Relaxed structures: In4AlSb5

Films of In4AlSb5 with (100) faces were cut to different thicknesses. Each has the bulk's composition, and bare surfaces. Indices refer to the conventional cell of the ordered crystal (Imm2). On the cubic axes of the simpler crystal in which Al and In aren't told apart, (100) is of the type {110}. The in-plane lattice was held at the bulk's, and all atoms relaxed.

The (100) surface of In4AlSb5 (Imm2), 4.6 Å film, relaxed in PBEsol (VASP):
20
Lattice="22.7975 0 0 0 6.431 0 0 0 15.2859" pbc="T T F"
Sb 4.607 1.892 6.118
Sb 18.191 1.892 6.118
Sb 0 1.717 6.155
Sb 9.238 1.895 6.264
Sb 13.559 1.895 6.264
In 2.268 2.945 7.278
In 20.529 2.945 7.278
In 6.884 2.992 7.364
Al 11.399 2.95 7.409
In 15.914 2.992 7.364
Al 0 6.166 7.877
In 4.515 6.208 7.922
In 18.283 6.208 7.922
In 9.13 6.161 8.008
In 13.667 6.161 8.008
Sb 2.161 5.111 9.022
Sb 20.637 5.111 9.022
Sb 11.399 4.932 9.131
Sb 6.792 5.107 9.168
Sb 16.005 5.107 9.168

The (100) surface of In4AlSb5 (Imm2), 6.9 Å film, relaxed in PBEsol (VASP):
30
Lattice="22.7975 0 0 0 6.431 0 0 0 17.5718" pbc="T T F"
Sb 4.598 1.573 6.181
Sb 9.253 1.603 6.221
Sb 13.544 1.603 6.221
Sb 18.2 1.573 6.181
Sb 0 1.42 6.334
In 6.907 2.99 6.943
In 15.89 2.99 6.943
In 2.28 2.947 6.977
Al 11.399 2.928 7.045
In 20.517 2.947 6.977
Al 0 0.301 8.786
In 9.191 0.343 8.786
In 13.606 0.343 8.786
In 4.523 0.377 8.786
In 18.275 0.377 8.786
Sb 11.399 4.947 8.786
Sb 2.195 5.125 8.786
Sb 6.848 5.129 8.786
Sb 15.949 5.129 8.786
Sb 20.603 5.125 8.786
Al 11.399 2.928 10.527
In 2.28 2.947 10.594
In 20.517 2.947 10.594
In 6.907 2.99 10.629
In 15.89 2.99 10.629
Sb 0 1.42 11.238
Sb 4.598 1.573 11.39
Sb 9.253 1.603 11.351
Sb 13.544 1.603 11.351
Sb 18.2 1.573 11.39

The (100) surface of In4AlSb5 (Imm2), 9.1 Å film, relaxed in PBEsol (VASP):
40
Lattice="22.7975 0 0 0 6.431 0 0 0 19.8577" pbc="T T F"
Sb 4.605 1.6 6.117
Sb 18.192 1.6 6.117
Sb 0 1.433 6.248
Sb 9.27 1.617 6.231
Sb 13.528 1.617 6.231
In 2.28 2.87 7.064
In 6.909 2.899 7.091
In 15.888 2.899 7.091
In 20.517 2.87 7.064
Al 11.399 2.861 7.216
Al 0 0.175 8.604
In 4.524 0.209 8.587
In 18.274 0.209 8.587
In 9.178 0.186 8.679
In 13.619 0.186 8.679
Sb 2.183 5.043 8.829
Sb 20.615 5.043 8.829
Sb 6.838 5.03 8.902
Sb 15.959 5.03 8.902
Sb 11.399 4.855 8.975
Sb 0 1.639 10.883
Sb 4.561 1.814 10.955
Sb 9.216 1.827 11.028
Sb 13.581 1.827 11.028
Sb 18.237 1.814 10.955
In 2.221 3.402 11.179
In 20.577 3.402 11.179
In 6.875 3.424 11.27
Al 11.399 3.39 11.253
In 15.923 3.424 11.27
Al 0 6.077 12.641
In 4.49 6.114 12.767
In 9.118 6.086 12.794
In 13.679 6.086 12.794
In 18.308 6.114 12.767
Sb 11.399 4.649 13.61
Sb 2.129 4.833 13.627
Sb 20.668 4.833 13.627
Sb 6.793 4.816 13.741
Sb 16.004 4.816 13.741
